Relaxed structures: KBr

Films of KBr with (001) faces were cut to different thicknesses. Each has the bulk's composition, and bare surfaces. The in-plane lattice was held at the bulk's, and all atoms relaxed.

KBr (Fm-3m), relaxed in HSE06 (VASP):
{"group": "Fm-3m", "cell": {"a": 6.668}, "sites": [["Br", "4b", 0, 0, 0.5], ["K", "4a", 0, 0, 0]]}

KBr (Fm-3m), relaxed in WC (GPAW):
{"group": "Fm-3m", "cell": {"a": 6.553}, "sites": [["Br", "4b", 0, 0, 0.5], ["K", "4a", 0, 0, 0]]}

KBr (Fm-3m), relaxed in SCAN (VASP):
{"group": "Fm-3m", "cell": {"a": 6.576}, "sites": [["Br", "4b", 0, 0, 0.5], ["K", "4a", 0, 0, 0]]}

KBr (Fm-3m), relaxed in PBEsol+D3(BJ) (SIESTA):
{"group": "Fm-3m", "cell": {"a": 6.42}, "sites": [["Br", "4b", 0, 0, 0.5], ["K", "4a", 0, 0, 0]]}

The (001) surface of KBr (Fm-3m), 9.8 Å film, relaxed in HSE06 (VASP):
6
Lattice="4.7146 0 0 0 4.7146 0 0 0 19.556" pbc="T T F"
Br 0 0 6.432
K 2.357 2.357 6.491
K 0 0 9.778
Br 2.357 2.357 9.778
Br 0 0 13.124
K 2.357 2.357 13.065

The (001) surface of KBr (Fm-3m), 9.8 Å film, relaxed in PBEsol (VASP):
6
Lattice="4.6358 0 0 0 4.6358 0 0 0 19.556" pbc="T T F"
Br 0 0 6.487
K 2.318 2.318 6.54
K 0 0 9.778
Br 2.318 2.318 9.778
K 2.318 2.318 13.016
Br 0 0 13.069

The (001) surface of KBr (Fm-3m), 9.8 Å film, relaxed in r2SCAN (VASP):
6
Lattice="4.6727 0 0 0 4.6727 0 0 0 19.556" pbc="T T F"
Br 0 0 6.465
K 2.336 2.336 6.511
K 0 0 9.778
Br 2.336 2.336 9.778
K 2.336 2.336 13.045
Br 0 0 13.091

The (001) surface of KBr (Fm-3m), 9.8 Å film, relaxed in WC (GPAW):
6
Lattice="4.6336 0 0 0 4.6336 0 0 0 19.556" pbc="T T F"
Br 0 0 6.481
K 2.317 2.317 6.538
K 0 0 9.778
Br 2.317 2.317 9.778
K 2.317 2.317 13.018
Br 0 0 13.075

The (001) surface of KBr (Fm-3m), 9.8 Å film, relaxed in PBEsol+D3(BJ) (SIESTA):
6
Lattice="4.5395 0 0 0 4.5395 0 0 0 19.556" pbc="T T F"
Br 0 0 6.533
K 2.27 2.27 6.586
K 0 0 9.778
Br 2.27 2.27 9.778
Br 0 0 13.023
K 2.27 2.27 12.97

The (001) surface of KBr (Fm-3m), 13.1 Å film, relaxed in HSE06 (VASP):
8
Lattice="4.7146 0 0 0 4.7146 0 0 0 22.834" pbc="T T F"
Br 0 0 6.397
K 2.357 2.357 6.467
K 0 0 9.732
Br 2.357 2.357 9.76
Br 0 0 13.074
K 2.357 2.357 13.102
K 0 0 16.367
Br 2.357 2.357 16.437

The (001) surface of KBr (Fm-3m), 13.1 Å film, relaxed in PBEsol (VASP):
8
Lattice="4.6358 0 0 0 4.6358 0 0 0 22.834" pbc="T T F"
Br 0 0 6.482
K 2.318 2.318 6.547
K 0 0 9.762
Br 2.318 2.318 9.788
Br 0 0 13.046
K 2.318 2.318 13.072
K 0 0 16.287
Br 2.318 2.318 16.352

The (001) surface of KBr (Fm-3m), 13.1 Å film, relaxed in r2SCAN (VASP):
8
Lattice="4.6727 0 0 0 4.6727 0 0 0 22.834" pbc="T T F"
Br 0 0 6.445
K 2.336 2.336 6.5
K 0 0 9.751
Br 2.336 2.336 9.772
Br 0 0 13.062
K 2.336 2.336 13.083
K 0 0 16.334
Br 2.336 2.336 16.389

The (001) surface of KBr (Fm-3m), 13.1 Å film, relaxed in WC (GPAW):
8
Lattice="4.6336 0 0 0 4.6336 0 0 0 22.834" pbc="T T F"
Br 0 0 6.472
K 2.317 2.317 6.54
K 0 0 9.757
Br 2.317 2.317 9.785
Br 0 0 13.049
K 2.317 2.317 13.077
K 0 0 16.294
Br 2.317 2.317 16.362

The (001) surface of KBr (Fm-3m), 13.1 Å film, relaxed in PBEsol+D3(BJ) (SIESTA):
8
Lattice="4.5395 0 0 0 4.5395 0 0 0 22.834" pbc="T T F"
Br 0 0 6.556
K 2.27 2.27 6.625
K 0 0 9.792
Br 2.27 2.27 9.821
Br 0 0 13.013
K 2.27 2.27 13.042
K 0 0 16.209
Br 2.27 2.27 16.278

The (001) surface of KBr (Fm-3m), 16.4 Å film, relaxed in HSE06 (VASP):
10
Lattice="4.7146 0 0 0 4.7146 0 0 0 26.112" pbc="T T F"
Br 0 0 6.362
K 2.357 2.357 6.427
K 0 0 9.705
Br 2.357 2.357 9.722
Br 0 0 13.056
K 2.357 2.357 13.056
K 0 0 16.407
Br 2.357 2.357 16.39
K 2.357 2.357 19.685
Br 0 0 19.75

The (001) surface of KBr (Fm-3m), 16.4 Å film, relaxed in PBEsol (VASP):
10
Lattice="4.6358 0 0 0 4.6358 0 0 0 26.112" pbc="T T F"
Br 0 0 6.482
K 2.318 2.318 6.543
K 0 0 9.764
Br 2.318 2.318 9.781
Br 0 0 13.056
K 2.318 2.318 13.056
K 0 0 16.348
Br 2.318 2.318 16.331
Br 0 0 19.63
K 2.318 2.318 19.569

The (001) surface of KBr (Fm-3m), 16.4 Å film, relaxed in r2SCAN (VASP):
10
Lattice="4.6727 0 0 0 4.6727 0 0 0 26.112" pbc="T T F"
Br 0 0 6.432
K 2.336 2.336 6.483
K 0 0 9.741
Br 2.336 2.336 9.755
Br 0 0 13.056
K 2.336 2.336 13.056
K 0 0 16.371
Br 2.336 2.336 16.357
K 2.336 2.336 19.629
Br 0 0 19.68

The (001) surface of KBr (Fm-3m), 16.4 Å film, relaxed in WC (GPAW):
10
Lattice="4.6336 0 0 0 4.6336 0 0 0 26.112" pbc="T T F"
Br 0 0 6.468
K 2.317 2.317 6.533
K 0 0 9.757
Br 2.317 2.317 9.776
Br 0 0 13.056
K 2.317 2.317 13.056
Br 2.317 2.317 16.336
K 0 0 16.355
Br 0 0 19.644
K 2.317 2.317 19.579

The (001) surface of KBr (Fm-3m), 16.4 Å film, relaxed in SCAN (GPAW):
10
Lattice="4.6442 0 0 0 4.6442 0 0 0 26.112" pbc="T T F"
Br 0 0 6.463
K 2.322 2.322 6.496
K 0 0 9.76
Br 2.322 2.322 9.762
Br 0 0 13.056
K 2.322 2.322 13.056
K 0 0 16.352
Br 2.322 2.322 16.35
Br 0 0 19.649
K 2.322 2.322 19.616

The (001) surface of KBr (Fm-3m), 16.4 Å film, relaxed in PBEsol+D3(BJ) (SIESTA):
10
Lattice="4.5395 0 0 0 4.5395 0 0 0 26.112" pbc="T T F"
Br 0 0 6.595
K 2.27 2.27 6.657
K 0 0 9.832
Br 2.27 2.27 9.849
Br 0 0 13.056
K 2.27 2.27 13.056
K 0 0 16.28
Br 2.27 2.27 16.263
Br 0 0 19.517
K 2.27 2.27 19.455

The (001) surface of KBr (Fm-3m), 19.7 Å film, relaxed in HSE06 (VASP):
12
Lattice="4.7146 0 0 0 4.7146 0 0 0 29.39" pbc="T T F"
Br 0 0 6.344
K 2.357 2.357 6.409
K 0 0 9.68
Br 2.357 2.357 9.7
Br 0 0 13.023
K 2.357 2.357 13.031
K 0 0 16.359
Br 2.357 2.357 16.367
Br 0 0 19.69
K 2.357 2.357 19.71
K 0 0 22.981
Br 2.357 2.357 23.046

The (001) surface of KBr (Fm-3m), 19.7 Å film, relaxed in PBEsol (VASP):
12
Lattice="4.6358 0 0 0 4.6358 0 0 0 29.39" pbc="T T F"
Br 0 0 6.481
K 2.318 2.318 6.543
K 0 0 9.762
Br 2.318 2.318 9.782
Br 0 0 13.051
K 2.318 2.318 13.059
K 0 0 16.331
Br 2.318 2.318 16.339
Br 0 0 19.608
K 2.318 2.318 19.628
K 0 0 22.848
Br 2.318 2.318 22.909

The (001) surface of KBr (Fm-3m), 19.7 Å film, relaxed in r2SCAN (VASP):
12
Lattice="4.6727 0 0 0 4.6727 0 0 0 29.39" pbc="T T F"
Br 0 0 6.415
K 2.336 2.336 6.467
K 0 0 9.723
Br 2.336 2.336 9.738
Br 0 0 13.038
K 2.336 2.336 13.045
K 0 0 16.345
Br 2.336 2.336 16.352
Br 0 0 19.652
K 2.336 2.336 19.667
K 0 0 22.923
Br 2.336 2.336 22.975

The (001) surface of KBr (Fm-3m), 19.7 Å film, relaxed in WC (GPAW):
12
Lattice="4.6336 0 0 0 4.6336 0 0 0 29.39" pbc="T T F"
Br 0 0 6.461
K 2.317 2.317 6.528
K 0 0 9.75
Br 2.317 2.317 9.771
Br 0 0 13.047
K 2.317 2.317 13.056
K 0 0 16.334
Br 2.317 2.317 16.343
Br 0 0 19.619
K 2.317 2.317 19.64
K 0 0 22.862
Br 2.317 2.317 22.929

The (001) surface of KBr (Fm-3m), 19.7 Å film, relaxed in PBEsol+D3(BJ) (SIESTA):
12
Lattice="4.5395 0 0 0 4.5395 0 0 0 29.39" pbc="T T F"
Br 0 0 6.626
K 2.27 2.27 6.691
K 0 0 9.861
Br 2.27 2.27 9.884
Br 0 0 13.082
K 2.27 2.27 13.094
K 0 0 16.296
Br 2.27 2.27 16.308
Br 0 0 19.506
K 2.27 2.27 19.529
K 0 0 22.699
Br 2.27 2.27 22.764
